Relaxed structures: Cd6S2Se3Te

In Cd6S2Se3Te, one Se atom in 9 (site 2 of 3) was replaced by P, As or Bi. All runs used one cell of 36 atoms, in which the atoms and the lattice relaxed.

Cd6S2Se3Te (Cm), relaxed in r2SCAN (our DFT code):
{"group": "Cm", "cell": {"a": 15.991, "b": 4.332, "c": 10.296, "beta": 105.4}, "sites": [["Cd", "2a", 0.0537, 0.5, 0.1279], ["Cd", "2a", 0.1151, 0.5, 0.7044], ["Cd", "2a", 0.2209, 0, 0.4457], ["Cd", "2a", 0.2821, 0, 0.0638], ["Cd", "2a", 0.3788, 0.5, 0.7709], ["Cd", "2a", 0.449, 0.5, 0.3874], ["S", "2a", 0.0983, 0, 0.5627], ["S", "2a", 0.4302, 0, 0.244], ["Se", "2a", 0.1525, 0, 0.1842], ["Se", "2a", 0.2607, 0.5, 0.9068], ["Se", "2a", 0.3186, 0.5, 0.5066], ["Te", "2a", 0.4885, 0, 0.8472]]}

Cd6S2Se3Te (Cm), relaxed in PBEsol (our DFT code):
{"group": "Cm", "cell": {"a": 15.849, "b": 4.29, "c": 10.207, "beta": 105.43}, "sites": [["Cd", "2a", 0.0535, 0.5, 0.1281], ["Cd", "2a", 0.1149, 0.5, 0.7043], ["Cd", "2a", 0.2207, 0, 0.4458], ["Cd", "2a", 0.2823, 0, 0.0638], ["Cd", "2a", 0.3789, 0.5, 0.771], ["Cd", "2a", 0.449, 0.5, 0.3874], ["S", "2a", 0.0982, 0, 0.5628], ["S", "2a", 0.4302, 0, 0.2441], ["Se", "2a", 0.1526, 0, 0.1839], ["Se", "2a", 0.2606, 0.5, 0.9067], ["Se", "2a", 0.3188, 0.5, 0.5066], ["Te", "2a", 0.4887, 0, 0.8475]]}

Cd6S2Se3Te (Cm), relaxed in vdW-DF3-opt2 (Quantum ESPRESSO):
{"group": "Cm", "cell": {"a": 16.041, "b": 4.333, "c": 10.319, "beta": 105.58}, "sites": [["Cd", "2a", 0.0533, 0.5, 0.1283], ["Cd", "2a", 0.1148, 0.5, 0.7044], ["Cd", "2a", 0.2208, 0, 0.4456], ["Cd", "2a", 0.2821, 0, 0.064], ["Cd", "2a", 0.3786, 0.5, 0.7711], ["Cd", "2a", 0.449, 0.5, 0.3877], ["S", "2a", 0.0985, 0, 0.5626], ["S", "2a", 0.4303, 0, 0.2442], ["Se", "2a", 0.1526, 0, 0.1837], ["Se", "2a", 0.2607, 0.5, 0.9067], ["Se", "2a", 0.3189, 0.5, 0.5063], ["Te", "2a", 0.4887, 0, 0.8472]]}

P substituting for Se (site 2 of 3) in Cd6S2Se3Te (Cm), 1 in 9, relaxed in r2SCAN (our DFT code):
36
Lattice="-2.7428 0 9.9961 -8.0532 -6.3506 0.0011 8.0532 -6.3506 -0.0011" pbc="T T T"
Cd 4.366 -8.318 0.577
Cd -3.687 -6.351 0.636
Cd 4.366 -4.383 0.577
Cd 0.494 -10.571 1.3
Cd 0.498 -6.351 1.298
Cd 0.494 -2.13 1.3
Se 1.98 -8.466 1.863
Se -6.08 -6.351 1.85
Se 1.98 -4.236 1.863
S -1.809 -10.579 2.399
S -1.813 -6.351 2.41
S -1.809 -2.123 2.399
Cd -1.897 -8.473 3.877
Cd 6.167 -6.351 3.855
Cd -1.897 -4.228 3.877
Cd -5.716 -6.351 4.45
Cd 2.315 -8.428 4.465
Cd 2.315 -4.273 4.465
Se -4.296 -8.483 5.092
Se 3.807 -6.351 5.126
Se -4.296 -4.218 5.092
S 0.019 -8.442 5.596
S -8.008 -6.351 5.585
S 0.019 -4.259 5.596
Cd -0.042 -10.57 7.013
Cd -0.042 -2.131 7.013
Cd 0.031 -6.351 7.152
Cd -4.107 -8.49 7.709
Cd -4.107 -4.211 7.709
Cd 3.832 -6.351 7.789
Te -2.456 -10.609 8.48
Te -2.5 -6.351 8.489
Te -2.456 -2.093 8.48
Se -6.349 -8.492 9.044
P 1.705 -6.351 9.012
Se -6.349 -4.209 9.044

P substituting for Se (site 2 of 3) in Cd6S2Se3Te (Cm), 1 in 9, relaxed in PBEsol (our DFT code):
36
Lattice="-2.7303 0 9.8955 -7.9548 -6.3208 0.018 7.9548 -6.3208 -0.018" pbc="T T T"
Cd 4.316 -8.288 0.555
Cd -3.641 -6.321 0.635
Cd 4.316 -4.353 0.555
Cd 0.48 -10.525 1.278
Cd 0.489 -6.321 1.282
Cd 0.48 -2.116 1.278
Se 1.95 -8.431 1.827
Se -6.011 -6.321 1.841
Se 1.95 -4.211 1.827
S -1.793 -10.527 2.384
S -1.791 -6.321 2.399
S -1.793 -2.114 2.384
Cd -1.878 -8.433 3.838
Cd 6.092 -6.321 3.794
Cd -1.878 -4.208 3.838
Cd 2.274 -8.397 4.408
Cd -5.654 -6.321 4.421
Cd 2.274 -4.245 4.408
Se -4.252 -8.444 5.048
Se 3.744 -6.321 5.045
Se -4.252 -4.198 5.048
S 0.011 -8.404 5.55
S -7.921 -6.321 5.552
S 0.011 -4.238 5.55
Cd -0.064 -10.523 6.942
Cd -0.064 -2.119 6.942
Cd 0.009 -6.321 7.07
Cd -4.06 -8.452 7.647
Cd -4.06 -4.19 7.647
Cd 3.755 -6.321 7.675
Te -2.453 -10.575 8.391
Te -2.48 -6.321 8.402
Te -2.453 -2.067 8.391
P 1.662 -6.321 8.93
Se -6.288 -8.448 8.97
Se -6.288 -4.193 8.97

P substituting for Se (site 2 of 3) in Cd6S2Se3Te (Cm), 1 in 9, relaxed in vdW-DF3-opt2 (Quantum ESPRESSO):
36
Lattice="-2.7646 0 10.0181 -8.0765 -6.3439 0.0124 8.0765 -6.3439 -0.0124" pbc="T T T"
Cd 4.377 -8.308 0.571
Cd -3.702 -6.344 0.643
Cd 4.377 -4.38 0.571
Cd 0.488 -10.558 1.305
Cd 0.49 -6.344 1.303
Cd 0.488 -2.13 1.305
Se 1.99 -8.456 1.862
Se -6.097 -6.344 1.862
Se 1.99 -4.232 1.862
S -1.819 -10.566 2.401
S -1.823 -6.344 2.416
S -1.819 -2.122 2.401
Cd -1.911 -8.464 3.889
Cd 6.179 -6.344 3.85
Cd -1.911 -4.223 3.889
Cd 2.314 -8.415 4.47
Cd -5.738 -6.344 4.467
Cd 2.314 -4.273 4.47
Se -4.309 -8.477 5.109
Se 3.823 -6.344 5.138
Se -4.309 -4.21 5.109
S 0.014 -8.429 5.602
S -8.037 -6.344 5.599
S 0.014 -4.258 5.602
Cd -0.057 -10.559 7.021
Cd -0.057 -2.129 7.021
Cd 0.012 -6.344 7.164
Cd -4.134 -8.483 7.734
Cd -4.134 -4.205 7.734
Cd 3.829 -6.344 7.805
Te -2.466 -10.6 8.501
Te -2.51 -6.344 8.51
Te -2.466 -2.088 8.501
P 1.694 -6.344 9.023
Se -6.383 -8.484 9.067
Se -6.383 -4.203 9.067

As substituting for Se (site 2 of 3) in Cd6S2Se3Te (Cm), 1 in 9, spin-polarized, relaxed in r2SCAN (our DFT code):
36
Lattice="-2.7434 0 10.0113 -8.0174 -6.4124 0.0115 8.0174 -6.4124 -0.0115" pbc="T T T"
Cd 4.343 -8.463 0.615
Cd -3.673 -6.412 0.64
Cd 4.343 -4.362 0.615
Cd 0.49 -10.686 1.288
Cd 0.504 -6.412 1.296
Cd 0.49 -2.139 1.288
Se 1.947 -8.56 1.865
Se -6.061 -6.412 1.866
Se 1.947 -4.265 1.865
S -1.793 -10.676 2.43
S -1.803 -6.412 2.426
S -1.793 -2.149 2.43
Cd 6.152 -6.412 3.844
Cd -1.894 -8.55 3.88
Cd -1.894 -4.275 3.88
Cd 2.302 -8.531 4.463
Cd -5.694 -6.412 4.469
Cd 2.302 -4.294 4.463
Se -4.288 -8.56 5.108
Se 3.768 -6.412 5.067
Se -4.288 -4.265 5.108
S 0.013 -8.542 5.607
S -7.979 -6.412 5.621
S 0.013 -4.283 5.607
Cd -0.06 -10.677 7.028
Cd -0.06 -2.148 7.028
Cd -0.024 -6.412 7.095
Cd -4.078 -8.57 7.732
Cd 3.858 -6.412 7.709
Cd -4.078 -4.255 7.732
Te -2.469 -10.712 8.489
Te -2.503 -6.412 8.503
Te -2.469 -2.113 8.489
As 1.687 -6.412 9.04
Se -6.327 -8.56 9.072
Se -6.327 -4.264 9.072

As substituting for Se (site 2 of 3) in Cd6S2Se3Te (Cm), 1 in 9, spin-polarized, relaxed in PBEsol (our DFT code):
36
Lattice="-2.7243 0 9.9236 -7.9476 -6.3465 0.0152 7.9476 -6.3465 -0.0152" pbc="T T T"
Cd 4.308 -8.378 0.609
Cd -3.637 -6.346 0.633
Cd 4.308 -4.315 0.609
Cd 0.483 -10.577 1.277
Cd 0.496 -6.346 1.284
Cd 0.483 -2.116 1.277
Se 1.933 -8.472 1.844
Se 1.933 -4.221 1.844
Se -6.004 -6.346 1.851
S -1.779 -10.566 2.407
S -1.788 -6.346 2.404
S -1.779 -2.127 2.407
Cd -1.878 -8.462 3.845
Cd 6.098 -6.346 3.805
Cd -1.878 -4.231 3.845
Cd 2.275 -8.443 4.424
Cd -5.649 -6.346 4.435
Cd 2.275 -4.25 4.424
Se 3.736 -6.346 5.021
Se -4.249 -8.473 5.066
Se -4.249 -4.22 5.066
S 0.008 -8.453 5.557
S -7.913 -6.346 5.574
S 0.008 -4.24 5.557
Cd -0.067 -10.566 6.965
Cd -0.037 -6.346 7.028
Cd -0.067 -2.127 6.965
Cd 3.822 -6.346 7.638
Cd -4.045 -8.483 7.669
Cd -4.045 -4.21 7.669
Te -2.448 -10.606 8.419
Te -2.482 -6.346 8.431
Te -2.448 -2.087 8.419
Se -6.279 -8.475 8.993
As 1.665 -6.346 8.955
Se -6.279 -4.218 8.993

Bi substituting for Se (site 2 of 3) in Cd6S2Se3Te (Cm), 1 in 9, spin-polarized, relaxed in r2SCAN (our DFT code):
36
Lattice="-2.7397 0 10.0924 -7.9013 -6.5668 0.0405 7.9013 -6.5668 -0.0405" pbc="T T T"
Cd 4.257 -8.925 0.694
Cd -3.637 -6.567 0.694
Cd 4.257 -4.209 0.694
Cd 0.436 -10.983 1.261
Cd 0.54 -6.567 1.318
Cd 0.436 -2.151 1.261
Se 1.841 -8.828 1.871
Se -6.025 -6.567 1.925
Se 1.841 -4.306 1.871
S -1.777 -10.903 2.532
S -1.756 -6.567 2.489
S -1.777 -2.23 2.532
Cd 6.055 -6.567 3.817
Cd -1.864 -8.737 3.916
Cd -1.864 -4.397 3.916
Cd 2.26 -8.85 4.46
Cd -5.655 -6.567 4.537
Cd 2.26 -4.283 4.46
Se 3.59 -6.567 4.864
Se -4.239 -8.718 5.188
Se -4.239 -4.416 5.188
S 0.01 -8.815 5.672
S -7.921 -6.567 5.732
S 0.01 -4.318 5.672
Cd 0.004 -6.567 6.902
Cd -0.119 -10.968 7.13
Cd -0.119 -2.166 7.13
Cd 3.891 -6.567 7.43
Cd -3.963 -8.703 7.831
Cd -3.963 -4.43 7.831
Te -2.558 -10.993 8.54
Te -2.558 -2.14 8.54
Te -2.336 -6.567 8.578
Se -6.239 -8.67 9.176
Se -6.239 -4.463 9.176
Bi 1.654 -6.567 9.257

Bi substituting for Se (site 2 of 3) in Cd6S2Se3Te (Cm), 1 in 9, spin-polarized, relaxed in PBEsol (our DFT code):
36
Lattice="-2.7235 0 10.046 -7.7863 -6.5079 0.0587 7.7863 -6.5079 -0.0587" pbc="T T T"
Cd 4.19 -8.881 0.672
Cd -3.584 -6.508 0.699
Cd 4.19 -4.134 0.672
Cd 0.413 -10.897 1.249
Cd 0.413 -2.119 1.249
Cd 0.546 -6.508 1.332
Se 1.812 -8.767 1.86
Se -5.934 -6.508 1.94
Se 1.812 -4.249 1.86
S -1.77 -10.811 2.517
S -1.727 -6.508 2.479
S -1.77 -2.205 2.517
Cd 5.945 -6.508 3.784
Cd -1.845 -8.659 3.886
Cd -1.845 -4.356 3.886
Cd 2.22 -8.798 4.432
Cd 2.22 -4.217 4.432
Cd -5.583 -6.508 4.535
Se 3.503 -6.508 4.818
Se -4.168 -8.628 5.194
Se -4.168 -4.388 5.194
S -0.004 -8.755 5.641
S -0.004 -4.261 5.641
S -7.827 -6.508 5.718
Cd 0.039 -6.508 6.8
Cd -0.149 -10.882 7.094
Cd -0.149 -2.134 7.094
Cd 3.707 -6.508 7.373
Cd -3.873 -8.616 7.815
Cd -3.873 -4.399 7.815
Te -2.564 -10.935 8.508
Te -2.564 -2.08 8.508
Te -2.233 -6.508 8.56
Se -6.151 -8.578 9.125
Se -6.151 -4.437 9.125
Bi 1.537 -6.508 9.231
